Monoclinic Cd2V2O7 from first principles

The starting structure is Materials Project mp-18740.

VASP relaxed the atoms and the lattice in PBE+U, with PBE PAW potentials (O, V_pv, Cd), a 520 eV cutoff, Gaussian smearing of 0.05 eV, U = 3.25 eV on V d and 4×4×5 k-points along the computed cell's own vectors. r2SCAN was run once at that geometry, with no U, from the same starting spins. The spins are collinear and spin–orbit coupling is left out, so no moment has an orbital part. An atom's moment is the part within a sphere round it, so the atoms' moments needn't add up to the cell's.

Computing times, on virtual CPUs of a shared server
Method | k-points | Work | Runs | Total CPU time
PBE+U (VASP) | 4×4×5 | 1 cell of 11 atoms, relaxed | 5 | 76 min
r2SCAN (VASP) | 4×4×5 | 1 cell of 11 atoms, fixed geometry | 1 | 15 min
A total includes any relaxation, mostly from another method's geometry, and further runs for band edges, spin states, other properties or references, whose cells and meshes can differ.

The PBE+U formation energy is against the pure elements, each relaxed by the same method but with no U on V. It includes the fitted corrections of Wang et al. (2021) that the Materials Project uses: −0.687 eV for each O and −1.700 eV for each V. In a test on known compounds, such values lay typically 0.05 eV per atom from measured enthalpies, and over 0.18 in one case of ten. It doesn't show whether the crystal is stable against other compounds.

The crystal is monoclinic, C2/m (No. 12), with a = 7.148 Å, b = 9.235 Å, c = 5.101 Å, β = 103.5°. These and the sites are of the conventional cell, and the computed one has 11 atoms.

Element | Site | Position | Spin moment in PBE+U (μB) | Spin moment in r2SCAN (μB)
O | 8j | 0.2657, 0.3452, 0.2825 | 0.00 | 0.00
O | 2a | 0, 0, 0 | 0.00 | 0.00
O | 4i | 0.3969, 0, 0.2104 | 0.00 | 0.00
V | 4i | 0.7742, 0, 0.0942 | 0.00 | 0.00
Cd | 4h | 0, 0.3080, 1/2 | 0.00 | 0.00

Net spin moment of the 11-atom cell: PBE+U gives 0.00 μB, r2SCAN gives 0.00 μB
Formation energy: PBE+U gives −2.084 eV/atom
Volume: PBE+U gives 14.88 Å³ per atom

In PBE+U the state given has no atom with a moment of 0.1 μB or more, and a gap at the computed k-points. Its spins started with sizes of 3 μB on V. The crystal was first relaxed from a start with parallel spins, and two other patterns of signs were then tried at that geometry. Both ended with much the same moments as the first. An order that wasn't tried may lie lower. The relaxation kept the symmetry of the atoms and their starting spins. Any distortions of under 0.02 Å were then averaged out.